Computed properties of KYFeCl6 (P312)

KYFeCl6 was modelled from KYCoCl6 (P312) by replacing Co by Fe.

How was it computed?
PBEsol: plane-wave DFT (VASP), gave the structure
PET-OMat-S: machine-learned potential, relaxed for itself

Computing times, on virtual CPUs of a shared Intel Xeon server
Method | k-points | One run
PBEsol (VASP) | 5×5×4 | not given
r2SCAN (VASP) | 5×5×4 | not given
HSE06 (Quantum ESPRESSO) | 3×3×2 | 24 min on 16 CPUs
PET-OMat-S | n/a | under 1 s on 1 CPU
PBEsol+DMFT (w2dynamics) | 6×6×6 | not given
One run is the wall time to compute the 9-atom cell from scratch, at fixed geometry with those k-points, plus any analysis of its bands, orbitals and charges, which differs between methods. DMFT's k-points and times are for primitive cells, which can have fewer atoms, and one run covers its bands and all the iterations of its loop.

PBEsol often misses the gap of magnetic compounds like this one. The spins were started parallel, and another order may lie lower.

Where are the atoms?
The crystal is trigonal (P312). Its primitive cell in POSCAR format:
KYFeCl6
1.0
6.538 0 0
-3.269 5.662 0
0 0 6.9271
Cl K Fe Y
6 1 1 1
Direct
0.3739 0.0199 0.2922
0.9801 0.354 0.2922
0.646 0.6261 0.2922
0.9801 0.6261 0.7078
0.646 0.0199 0.7078
0.3739 0.354 0.7078
0 0 0
0.6667 0.3333 0.5
0.3333 0.6667 0.5

K has 6 Cl at 3.13 Å; Y has 6 Cl at 2.62 Å; Fe has 6 Cl at 2.45 Å.

What is known of its stability?
At 0 K, PET-OMat-S finds no imaginary vibration in a supercell of 72 atoms.

What does the calculation predict?
Formation energy (eV/atom): PBEsol gives −1.720, PET-OMat-S gives −1.896
Spin moment per atom (μB): PBEsol gives 0.44
Volume per atom (Å³): PBEsol gives 28.49, PET-OMat-S gives 30.19
Bulk modulus (GPa): PET-OMat-S gives 16

It has no band gap in PBEsol. The hybrid r2SCANh in the program VASP has no result, as it ends with partly filled bands, in which exact exchange at long range can trap a run. Dynamical mean-field theory (PBEsol+DMFT in w2dynamics; U = 7.2 eV and J = 0.82 eV on Fe d; a static U of 4 eV on Cl p) describes the paramagnet at 600 K. Such results depend on U and J, and a gap is typically 0.6 eV off. The paramagnet is an insulator, whose states are 94% Fe d just below the gap and 7% just above. It has a gap of about 3.1 eV and unscreened d moments of up to 3.9 μB.